Relaxed structures: Cd5S4Se

In Cd5S4Se, every Cd atom was replaced by Zn, Hg or Pb. Each began in the structure of Cd5S4Se, and the atoms and the lattice relaxed within its symmetry.

Hg5S4Se (I-4m2), held on the lattice of Cd5S4Se, relaxed in PBEsol (Quantum ESPRESSO):
{"group": "I-4m2", "cell": {"a": 4.164, "c": 29.385}, "sites": [["Hg", "2b", 0, 0, 0.5], ["Hg", "4e", 0, 0, 0.0978], ["Hg", "4e", 0, 0, 0.3042], ["S", "4f", 0, 0.5, 0.0489], ["S", "4f", 0, 0.5, 0.6468], ["Se", "2c", 0, 0.5, 0.25]]}
